Relaxed structures: K2TaNbO6

In K2TaNbO6, every Nb atom was replaced by Sb or Bi. Each began in the structure of K2TaNbO6, and the atoms and the lattice relaxed within its symmetry.

K2TaNbO6 (Amm2), relaxed in r2SCAN (VASP):
{"group": "Amm2", "cell": {"a": 7.971, "b": 5.676, "c": 5.687}, "sites": [["K", "4c", 0.25, 0, 0.4926], ["Nb", "2a", 0, 0, 0.0085], ["O", "4c", 0.25, 0, 0.9797], ["O", "4d", 0, 0.2483, 0.2281], ["O", "4e", 0.5, 0.2489, 0.2322], ["Ta", "2b", 0.5, 0, 0.9958]]}

K2TaSbO6 (P4/mmm), relaxed in LDA (SIESTA):
{"group": "P4/mmm", "cell": {"a": 3.965, "c": 7.898}, "sites": [["K", "2h", 0.5, 0.5, 0.2491], ["O", "2e", 0, 0.5, 0.5], ["O", "2f", 0, 0.5, 0], ["O", "2g", 0, 0, 0.2523], ["Sb", "1a", 0, 0, 0], ["Ta", "1b", 0, 0, 0.5]]}

K2TaBiO6 (Amm2), unstable to distortion according to a learned potential, relaxed in r2SCAN (VASP):
{"group": "Amm2", "cell": {"a": 8.156, "b": 5.797, "c": 5.807}, "sites": [["Bi", "2a", 0, 0, 0.9855], ["K", "4c", 0.2543, 0, 0.4913], ["O", "4c", 0.2598, 0, 0.9809], ["O", "4d", 0, 0.2491, 0.2362], ["O", "4e", 0.5, 0.2462, 0.2303], ["Ta", "2b", 0.5, 0, 0.0069]]}

K2TaBiO6 (Pm), held on the lattice of K2TaNbO6, relaxed in r2SCAN (VASP):
{"group": "Pm", "cell": {"a": 4.016, "b": 7.972, "c": 4.018, "beta": 90.11}, "sites": [["Bi", "1a", 0, 0, 0.9867], ["K", "2c", 0.5, 0.2545, 0.487], ["O", "1a", 0.5, 0, 0.9875], ["O", "1a", 0.9999, 0, 0.4868], ["O", "1b", 0, 0.5, 0.4869], ["O", "1b", 0.5, 0.5, 0.987], ["O", "2c", 0, 0.2573, 0.9866], ["Ta", "1b", 0.9999, 0.5, 0.9874]]}
